Relaxed structures: Sc4As3Te

In Sc4As3Te, one Te atom in 4 was replaced by P, S or I. All runs used one cell of 32 atoms, in which the atoms and the lattice relaxed.

Sc4As3Te (Cmmm), relaxed in HSE06:
{"group": "Cmmm", "cell": {"a": 7.887, "b": 11.122, "c": 3.922}, "sites": [["As", "2c", 0, 0.5, 0.5], ["As", "4e", 0.25, 0.25, 0], ["Sc", "4g", 0.2303, 0.5, 0], ["Sc", "4j", 0, 0.2591, 0.5], ["Te", "2d", 0, 0, 0.5]]}

P substituting for Te in Sc4As3Te (Cmmm), 1 in 4, relaxed in r2SCAN:
{"group": "Immm", "cell": {"a": 7.846, "b": 11.084, "c": 15.654}, "sites": [["As", "2b", 0, 0.5, 0.5], ["As", "2d", 0, 0.5, 0], ["As", "4j", 0, 0.5, 0.2446], ["As", "16o", 0.2493, 0.25, 0.3751], ["P", "2c", 0, 0, 0.5], ["Sc", "4g", 0, 0.2593, 0], ["Sc", "4h", 0, 0.2439, 0.5], ["Sc", "8l", 0, 0.2603, 0.2491], ["Sc", "8m", 0.2265, 0.5, 0.3741], ["Sc", "8m", 0.2486, 0.5, 0.1168], ["Te", "2a", 0, 0, 0], ["Te", "4i", 0, 0, 0.2494]]}

P substituting for Te in Sc4As3Te (Cmmm), 1 in 4, relaxed in PBEsol:
{"group": "Immm", "cell": {"a": 7.753, "b": 10.95, "c": 15.467}, "sites": [["As", "2b", 0, 0.5, 0.5], ["As", "2d", 0, 0.5, 0], ["As", "4j", 0, 0.5, 0.2438], ["As", "16o", 0.2494, 0.25, 0.375], ["P", "2c", 0, 0, 0.5], ["Sc", "4g", 0, 0.259, 0], ["Sc", "4h", 0, 0.2444, 0.5], ["Sc", "8l", 0, 0.2598, 0.2492], ["Sc", "8m", 0.2269, 0.5, 0.3737], ["Sc", "8m", 0.2491, 0.5, 0.1168], ["Te", "2a", 0, 0, 0], ["Te", "4i", 0, 0, 0.2494]]}

P substituting for Te in Sc4As3Te (Cmmm), 1 in 4, relaxed in HSE06:
{"group": "Immm", "cell": {"a": 7.827, "b": 11.059, "c": 15.615}, "sites": [["As", "2b", 0, 0.5, 0.5], ["As", "2d", 0, 0.5, 0], ["As", "4j", 0, 0.5, 0.2443], ["As", "16o", 0.2494, 0.2501, 0.375], ["P", "2c", 0, 0, 0.5], ["Sc", "4g", 0, 0.2592, 0], ["Sc", "4h", 0, 0.2438, 0.5], ["Sc", "8l", 0, 0.2603, 0.2492], ["Sc", "8m", 0.2264, 0.5, 0.374], ["Sc", "8m", 0.249, 0.5, 0.1167], ["Te", "2a", 0, 0, 0], ["Te", "4i", 0, 0, 0.2492]]}

S substituting for Te in Sc4As3Te (Cmmm), 1 in 4, relaxed in r2SCAN:
{"group": "Immm", "cell": {"a": 7.84, "b": 11.076, "c": 15.635}, "sites": [["As", "2b", 0, 0.5, 0.5], ["As", "2d", 0, 0.5, 0], ["As", "4j", 0, 0.5, 0.2448], ["As", "16o", 0.2487, 0.2494, 0.3753], ["S", "2c", 0, 0, 0.5], ["Sc", "4g", 0, 0.2594, 0], ["Sc", "4h", 0, 0.2476, 0.5], ["Sc", "8l", 0, 0.2601, 0.2493], ["Sc", "8m", 0.2268, 0.5, 0.374], ["Sc", "8m", 0.2441, 0.5, 0.1183], ["Te", "2a", 0, 0, 0], ["Te", "4i", 0, 0, 0.2498]]}

S substituting for Te in Sc4As3Te (Cmmm), 1 in 4, relaxed in PBEsol:
{"group": "Immm", "cell": {"a": 7.745, "b": 10.944, "c": 15.449}, "sites": [["As", "2b", 0, 0.5, 0.5], ["As", "2d", 0, 0.5, 0], ["As", "4j", 0, 0.5, 0.2561], ["As", "16o", 0.2489, 0.2496, 0.1247], ["S", "2a", 0, 0, 0], ["Sc", "4g", 0, 0.2469, 0], ["Sc", "4h", 0, 0.2592, 0.5], ["Sc", "8l", 0, 0.2598, 0.2506], ["Sc", "8m", 0.2269, 0.5, 0.1263], ["Sc", "8m", 0.2459, 0.5, 0.3823], ["Te", "2c", 0, 0, 0.5], ["Te", "4i", 0, 0, 0.2504]]}

S substituting for Te in Sc4As3Te (Cmmm), 1 in 4, relaxed in HSE06:
{"group": "Immm", "cell": {"a": 7.819, "b": 11.049, "c": 15.595}, "sites": [["As", "2b", 0, 0.5, 0.5], ["As", "2d", 0, 0.5, 0], ["As", "4j", 0, 0.5, 0.2446], ["As", "16o", 0.2487, 0.2494, 0.3753], ["S", "2c", 0, 0, 0.5], ["Sc", "4g", 0, 0.2593, 0], ["Sc", "4h", 0, 0.2476, 0.5], ["Sc", "8l", 0, 0.2601, 0.2494], ["Sc", "8m", 0.2267, 0.5, 0.374], ["Sc", "8m", 0.2446, 0.5, 0.1182], ["Te", "2a", 0, 0, 0], ["Te", "4i", 0, 0, 0.2496]]}

I substituting for Te in Sc4As3Te (Cmmm), 1 in 4, relaxed in r2SCAN:
{"group": "Immm", "cell": {"a": 7.928, "b": 11.162, "c": 15.723}, "sites": [["As", "2b", 0, 0.5, 0.5], ["As", "2d", 0, 0.5, 0], ["As", "4j", 0, 0.5, 0.2527], ["As", "16o", 0.2495, 0.2489, 0.3754], ["I", "2c", 0, 0, 0.5], ["Sc", "4g", 0, 0.2596, 0], ["Sc", "4h", 0, 0.2652, 0.5], ["Sc", "8l", 0, 0.2587, 0.2507], ["Sc", "8m", 0.2217, 0.5, 0.1285], ["Sc", "8m", 0.2312, 0.5, 0.3754], ["Te", "2a", 0, 0, 0], ["Te", "4i", 0, 0, 0.251]]}

I substituting for Te in Sc4As3Te (Cmmm), 1 in 4, relaxed in PBEsol:
{"group": "Immm", "cell": {"a": 7.835, "b": 11.027, "c": 15.529}, "sites": [["As", "2b", 0, 0.5, 0.5], ["As", "2d", 0, 0.5, 0], ["As", "4j", 0, 0.5, 0.2526], ["As", "16o", 0.2495, 0.249, 0.3754], ["I", "2c", 0, 0, 0.5], ["Sc", "4g", 0, 0.2593, 0], ["Sc", "4h", 0, 0.2642, 0.5], ["Sc", "8l", 0, 0.2586, 0.2506], ["Sc", "8m", 0.2232, 0.5, 0.1282], ["Sc", "8m", 0.2317, 0.5, 0.3755], ["Te", "2a", 0, 0, 0], ["Te", "4i", 0, 0, 0.2508]]}

I substituting for Te in Sc4As3Te (Cmmm), 1 in 4, relaxed in HSE06:
{"group": "Immm", "cell": {"a": 7.907, "b": 11.132, "c": 15.677}, "sites": [["As", "2b", 0, 0.5, 0.5], ["As", "2d", 0, 0.5, 0], ["As", "4j", 0, 0.5, 0.2471], ["As", "16o", 0.2494, 0.2489, 0.1246], ["I", "2a", 0, 0, 0], ["Sc", "4g", 0, 0.265, 0], ["Sc", "4h", 0, 0.2595, 0.5], ["Sc", "8l", 0, 0.2587, 0.2495], ["Sc", "8m", 0.2218, 0.5, 0.3715], ["Sc", "8m", 0.2314, 0.5, 0.1245], ["Te", "2c", 0, 0, 0.5], ["Te", "4i", 0, 0, 0.2489]]}
